Relaxed structures: SrCu2B2O6

In SrCu2B2O6, a fraction x of the Sr atoms was replaced by Ba. Every composition used one cell of 22 atoms with 2 of these sites, and the atoms and the lattice relaxed.

SrCu2B2O6 (I4/mcm), spin-polarized, not the ground state, relaxed in PBE (VASP):
{"group": "I4/mcm", "cell": {"a": 9.113, "c": 6.862}, "sites": [["B", "8h", 0.2042, 0.2958, 0.5], ["Cu", "8h", 0.1141, 0.3859, 0], ["O", "8h", 0.0982, 0.4018, 0.5], ["O", "16k", 0.1463, 0.172, 0], ["Sr", "4a", 0, 0, 0.25]]}
